Relaxed structures: CoNi3Si8

A uniaxial stress strained CoNi3Si8 along [001]. Positive strain is tensile. Indices refer to the conventional cell of the ordered crystal (Cmmm). On the cubic axes of the simpler crystal in which Co and Ni aren't told apart, [001] is of the type <110>. The atoms and the rest of the lattice relaxed, so that the only stress is the imposed one.

CoNi3Si8 (Cmmm), -2% uniaxial strain along [001], relaxed in PBE (VASP):
{"group": "Cmmm", "cell": {"a": 7.643, "b": 10.93, "c": 3.754}, "sites": [["Co", "2b", 0, 0.5, 0], ["Ni", "2a", 0, 0, 0], ["Ni", "4f", 0.25, 0.25, 0.5], ["Si", "4j", 0, 0.1272, 0.5], ["Si", "4j", 0, 0.3772, 0.5], ["Si", "8p", 0.2461, 0.3771, 0]]}

CoNi3Si8 (Cmmm), -1% uniaxial strain along [001], relaxed in PBE (VASP):
{"group": "Cmmm", "cell": {"a": 7.646, "b": 10.859, "c": 3.792}, "sites": [["Co", "2b", 0, 0.5, 0], ["Ni", "2a", 0, 0, 0], ["Ni", "4f", 0.25, 0.25, 0.5], ["Si", "4j", 0, 0.1265, 0.5], ["Si", "4j", 0, 0.3777, 0.5], ["Si", "8p", 0.246, 0.3764, 0]]}

CoNi3Si8 (Cmmm), +1% uniaxial strain along [001], relaxed in PBE (VASP):
{"group": "Cmmm", "cell": {"a": 7.652, "b": 10.721, "c": 3.869}, "sites": [["Co", "2b", 0, 0.5, 0], ["Ni", "2a", 0, 0, 0], ["Ni", "4f", 0.25, 0.25, 0.5], ["Si", "4j", 0, 0.1253, 0.5], ["Si", "4j", 0, 0.3785, 0.5], ["Si", "8p", 0.2458, 0.3752, 0]]}

CoNi3Si8 (Cmmm), +2% uniaxial strain along [001], relaxed in PBE (VASP):
{"group": "Cmmm", "cell": {"a": 7.653, "b": 10.66, "c": 3.907}, "sites": [["Co", "2b", 0, 0.5, 0], ["Ni", "2a", 0, 0, 0], ["Ni", "4f", 0.25, 0.25, 0.5], ["Si", "4j", 0, 0.1247, 0.5], ["Si", "4j", 0, 0.3789, 0.5], ["Si", "8p", 0.2458, 0.3746, 0]]}

CoNi3Si8 (Cmmm), +2% uniaxial strain along [001], other dimensions held, relaxed in PBE (VASP):
{"group": "Cmmm", "cell": {"a": 7.647, "b": 10.792, "c": 3.907}, "sites": [["Co", "2b", 0, 0.5, 0], ["Ni", "2a", 0, 0, 0], ["Ni", "4f", 0.25, 0.25, 0.5], ["Si", "4j", 0, 0.1247, 0.5], ["Si", "4j", 0, 0.3792, 0.5], ["Si", "8p", 0.2458, 0.3746, 0]]}
